Relaxed structures: BaLaRu2Ge2

In BaLaRu2Ge2, one Ru atom in 8 was replaced by Ni, Ag or Pt. All runs used one cell of 24 atoms, in which the atoms and the lattice relaxed.

BaLaRu2Ge2 (P4mm), relaxed in PBEsol:
{"group": "P4mm", "cell": {"a": 4.315, "c": 7.601}, "sites": [["Ba", "1b", 0.5, 0.5, 0.0023], ["Ge", "1a", 0, 0, 0.1807], ["Ge", "1b", 0.5, 0.5, 0.5062], ["La", "1a", 0, 0, 0.6144], ["Ru", "2c", 0, 0.5, 0.344]]}

BaLaRu2Ge2 (P4mm), relaxed in r2SCAN+rVV10:
{"group": "P4mm", "cell": {"a": 4.34, "c": 7.679}, "sites": [["Ba", "1a", 0, 0, 0.0029], ["Ge", "1a", 0, 0, 0.5035], ["Ge", "1b", 0.5, 0.5, 0.1836], ["La", "1b", 0.5, 0.5, 0.6129], ["Ru", "2c", 0, 0.5, 0.3442]]}

BaLaRu2Ge2 (P4mm), relaxed in HSE06:
{"group": "P4mm", "cell": {"a": 4.337, "c": 7.989}, "sites": [["Ba", "1a", 0, 0, 0.0107], ["Ge", "1a", 0, 0, 0.4941], ["Ge", "1b", 0.5, 0.5, 0.1947], ["La", "1b", 0.5, 0.5, 0.6036], ["Ru", "2c", 0, 0.5, 0.3442]]}

Ni substituting for Ru in BaLaRu2Ge2 (P4mm), 1 in 8, relaxed in r2SCAN:
{"group": "Imm2", "cell": {"a": 8.596, "b": 8.612, "c": 15.987}, "sites": [["Ba", "4c", 0.2467, 0.5, 0.2538], ["Ba", "4c", 0.2488, 0.5, 0.7525], ["Ge", "4c", 0.2435, 0.5, 0.5012], ["Ge", "4c", 0.2483, 0, 0.4987], ["Ge", "4d", 0, 0.2472, 0.8452], ["Ge", "4d", 0, 0.2509, 0.3423], ["La", "4d", 0, 0.2477, 0.5549], ["La", "4d", 0, 0.2493, 0.0539], ["Ni", "2b", 0, 0.5, 0.4202], ["Ru", "2a", 0, 0, 0.4204], ["Ru", "2a", 0, 0, 0.9268], ["Ru", "2b", 0, 0.5, 0.9216], ["Ru", "8e", 0.2473, 0.2526, 0.4222]]}

Ni substituting for Ru in BaLaRu2Ge2 (P4mm), 1 in 8, relaxed in PBEsol:
{"group": "Imm2", "cell": {"a": 8.529, "b": 8.544, "c": 15.342}, "sites": [["Ba", "4c", 0.247, 0, 0.7508], ["Ba", "4c", 0.2484, 0, 0.2496], ["Ge", "4c", 0.2428, 0, 0.0044], ["Ge", "4c", 0.2483, 0.5, 0.0025], ["Ge", "4d", 0, 0.2488, 0.838], ["Ge", "4d", 0, 0.2531, 0.3407], ["La", "4d", 0, 0.2503, 0.5583], ["La", "4d", 0, 0.2523, 0.0595], ["Ni", "2a", 0, 0, 0.9198], ["Ru", "2a", 0, 0, 0.4213], ["Ru", "2b", 0, 0.5, 0.4267], ["Ru", "2b", 0, 0.5, 0.9199], ["Ru", "8e", 0.2474, 0.2477, 0.9219]]}

Ni substituting for Ru in BaLaRu2Ge2 (P4mm), 1 in 8, relaxed in r2SCAN+rVV10:
{"group": "Imm2", "cell": {"a": 8.578, "b": 8.593, "c": 15.538}, "sites": [["Ba", "4c", 0.2468, 0.5, 0.7514], ["Ba", "4c", 0.2485, 0.5, 0.2502], ["Ge", "4c", 0.2434, 0.5, 0.0032], ["Ge", "4c", 0.2483, 0, 0.0008], ["Ge", "4d", 0, 0.247, 0.3424], ["Ge", "4d", 0, 0.251, 0.8396], ["La", "4d", 0, 0.2478, 0.0583], ["La", "4d", 0, 0.2497, 0.5573], ["Ni", "2b", 0, 0.5, 0.92], ["Ru", "2a", 0, 0, 0.4268], ["Ru", "2a", 0, 0, 0.9201], ["Ru", "2b", 0, 0.5, 0.4213], ["Ru", "8e", 0.2473, 0.2525, 0.922]]}

Ni substituting for Ru in BaLaRu2Ge2 (P4mm), 1 in 8, relaxed in HSE06:
{"group": "Imm2", "cell": {"a": 8.566, "b": 8.586, "c": 16.218}, "sites": [["Ba", "4c", 0.2469, 0.5, 0.2559], ["Ba", "4c", 0.2483, 0.5, 0.7541], ["Ge", "4c", 0.2441, 0.5, 0.4989], ["Ge", "4c", 0.248, 0, 0.4956], ["Ge", "4d", 0, 0.247, 0.8486], ["Ge", "4d", 0, 0.2495, 0.3443], ["La", "4d", 0, 0.2474, 0.5535], ["La", "4d", 0, 0.2498, 0.0526], ["Ni", "2b", 0, 0.5, 0.4193], ["Ru", "2a", 0, 0, 0.4199], ["Ru", "2a", 0, 0, 0.9271], ["Ru", "2b", 0, 0.5, 0.9215], ["Ru", "8e", 0.2468, 0.2531, 0.422]]}

Ag substituting for Ru in BaLaRu2Ge2 (P4mm), 1 in 8, relaxed in r2SCAN:
{"group": "Imm2", "cell": {"a": 8.596, "b": 8.676, "c": 16.028}, "sites": [["Ag", "2b", 0, 0.5, 0.9127], ["Ba", "4c", 0.2402, 0.5, 0.2506], ["Ba", "4c", 0.2475, 0, 0.253], ["Ge", "4c", 0.2457, 0, 0.5078], ["Ge", "4c", 0.2473, 0, 0.998], ["Ge", "4d", 0, 0.2335, 0.8347], ["Ge", "4d", 0, 0.2442, 0.3476], ["La", "4d", 0, 0.2436, 0.0556], ["La", "4d", 0, 0.2553, 0.5558], ["Ru", "2a", 0, 0, 0.4291], ["Ru", "2a", 0, 0, 0.9203], ["Ru", "2b", 0, 0.5, 0.4216], ["Ru", "8e", 0.2455, 0.2534, 0.9233]]}

Ag substituting for Ru in BaLaRu2Ge2 (P4mm), 1 in 8, relaxed in PBEsol:
{"group": "Imm2", "cell": {"a": 8.523, "b": 8.596, "c": 15.43}, "sites": [["Ag", "2b", 0, 0.5, 0.9129], ["Ba", "4c", 0.2395, 0.5, 0.2481], ["Ba", "4c", 0.2479, 0, 0.2498], ["Ge", "4c", 0.247, 0, 0.5105], ["Ge", "4c", 0.2477, 0, 0.0016], ["Ge", "4d", 0, 0.2343, 0.8305], ["Ge", "4d", 0, 0.2445, 0.3434], ["La", "4d", 0, 0.244, 0.0602], ["La", "4d", 0, 0.2547, 0.5603], ["Ru", "2a", 0, 0, 0.4286], ["Ru", "2a", 0, 0, 0.9202], ["Ru", "2b", 0, 0.5, 0.4214], ["Ru", "8e", 0.2452, 0.2532, 0.9228]]}

Ag substituting for Ru in BaLaRu2Ge2 (P4mm), 1 in 8, relaxed in r2SCAN+rVV10:
{"group": "Imm2", "cell": {"a": 8.576, "b": 8.652, "c": 15.605}, "sites": [["Ag", "2b", 0, 0.5, 0.4127], ["Ba", "4c", 0.2392, 0.5, 0.7486], ["Ba", "4c", 0.2475, 0, 0.7506], ["Ge", "4c", 0.246, 0, 0.0096], ["Ge", "4c", 0.2473, 0, 0.4999], ["Ge", "4d", 0, 0.2338, 0.3318], ["Ge", "4d", 0, 0.2441, 0.8452], ["La", "4d", 0, 0.244, 0.5588], ["La", "4d", 0, 0.2553, 0.0594], ["Ru", "2a", 0, 0, 0.4199], ["Ru", "2a", 0, 0, 0.929], ["Ru", "2b", 0, 0.5, 0.9215], ["Ru", "8e", 0.2453, 0.2534, 0.423]]}

Ag substituting for Ru in BaLaRu2Ge2 (P4mm), 1 in 8, relaxed in HSE06:
{"group": "Imm2", "cell": {"a": 8.568, "b": 8.642, "c": 16.283}, "sites": [["Ag", "2a", 0, 0, 0.9129], ["Ba", "4c", 0.2408, 0, 0.2525], ["Ba", "4c", 0.2466, 0.5, 0.255], ["Ge", "4c", 0.245, 0.5, 0.5055], ["Ge", "4c", 0.2466, 0.5, 0.9946], ["Ge", "4d", 0, 0.2565, 0.3509], ["Ge", "4d", 0, 0.268, 0.8367], ["La", "4d", 0, 0.2441, 0.5542], ["La", "4d", 0, 0.257, 0.0543], ["Ru", "2a", 0, 0, 0.4214], ["Ru", "2b", 0, 0.5, 0.4293], ["Ru", "2b", 0, 0.5, 0.9199], ["Ru", "8e", 0.2451, 0.2461, 0.923]]}

Pt substituting for Ru in BaLaRu2Ge2 (P4mm), 1 in 8, relaxed in r2SCAN:
{"group": "Imm2", "cell": {"a": 8.623, "b": 8.663, "c": 15.95}, "sites": [["Ba", "4c", 0.2449, 0, 0.2519], ["Ba", "4c", 0.2488, 0, 0.7539], ["Ge", "4c", 0.2487, 0.5, 0.9984], ["Ge", "4c", 0.2491, 0.5, 0.5037], ["Ge", "4d", 0, 0.2532, 0.346], ["Ge", "4d", 0, 0.2581, 0.8389], ["La", "4d", 0, 0.2471, 0.5546], ["La", "4d", 0, 0.2551, 0.0552], ["Pt", "2a", 0, 0, 0.9174], ["Ru", "2a", 0, 0, 0.4217], ["Ru", "2b", 0, 0.5, 0.4264], ["Ru", "2b", 0, 0.5, 0.9212], ["Ru", "8e", 0.2471, 0.2474, 0.9227]]}

Pt substituting for Ru in BaLaRu2Ge2 (P4mm), 1 in 8, relaxed in PBEsol:
{"group": "Imm2", "cell": {"a": 8.553, "b": 8.592, "c": 15.34}, "sites": [["Ba", "4c", 0.2442, 0, 0.7493], ["Ba", "4c", 0.2493, 0, 0.2508], ["Ge", "4c", 0.2486, 0.5, 0.5018], ["Ge", "4c", 0.2495, 0.5, 0.0072], ["Ge", "4d", 0, 0.2534, 0.8419], ["Ge", "4d", 0, 0.2579, 0.3343], ["La", "4d", 0, 0.247, 0.0591], ["La", "4d", 0, 0.2549, 0.5597], ["Pt", "2a", 0, 0, 0.4172], ["Ru", "2a", 0, 0, 0.9213], ["Ru", "2b", 0, 0.5, 0.4206], ["Ru", "2b", 0, 0.5, 0.9264], ["Ru", "8e", 0.2469, 0.2474, 0.4223]]}

Pt substituting for Ru in BaLaRu2Ge2 (P4mm), 1 in 8, relaxed in r2SCAN+rVV10:
{"group": "Imm2", "cell": {"a": 8.603, "b": 8.641, "c": 15.518}, "sites": [["Ba", "4c", 0.2444, 0.5, 0.2498], ["Ba", "4c", 0.2491, 0.5, 0.7515], ["Ge", "4c", 0.2486, 0, 0.0003], ["Ge", "4c", 0.2492, 0, 0.5058], ["Ge", "4d", 0, 0.2421, 0.836], ["Ge", "4d", 0, 0.2465, 0.3435], ["La", "4d", 0, 0.2451, 0.0586], ["La", "4d", 0, 0.2531, 0.5581], ["Pt", "2b", 0, 0.5, 0.9173], ["Ru", "2a", 0, 0, 0.4265], ["Ru", "2a", 0, 0, 0.9208], ["Ru", "2b", 0, 0.5, 0.4214], ["Ru", "8e", 0.247, 0.2527, 0.9224]]}

Pt substituting for Ru in BaLaRu2Ge2 (P4mm), 1 in 8, relaxed in HSE06:
{"group": "Imm2", "cell": {"a": 8.597, "b": 8.632, "c": 16.169}, "sites": [["Ba", "4c", 0.2453, 0, 0.2537], ["Ba", "4c", 0.2487, 0, 0.7557], ["Ge", "4c", 0.2483, 0.5, 0.9954], ["Ge", "4c", 0.249, 0.5, 0.5014], ["Ge", "4d", 0, 0.2532, 0.349], ["Ge", "4d", 0, 0.2583, 0.8413], ["La", "4d", 0, 0.2471, 0.5531], ["La", "4d", 0, 0.2554, 0.054], ["Pt", "2a", 0, 0, 0.9175], ["Ru", "2a", 0, 0, 0.4215], ["Ru", "2b", 0, 0.5, 0.4263], ["Ru", "2b", 0, 0.5, 0.9209], ["Ru", "8e", 0.2471, 0.247, 0.9224]]}
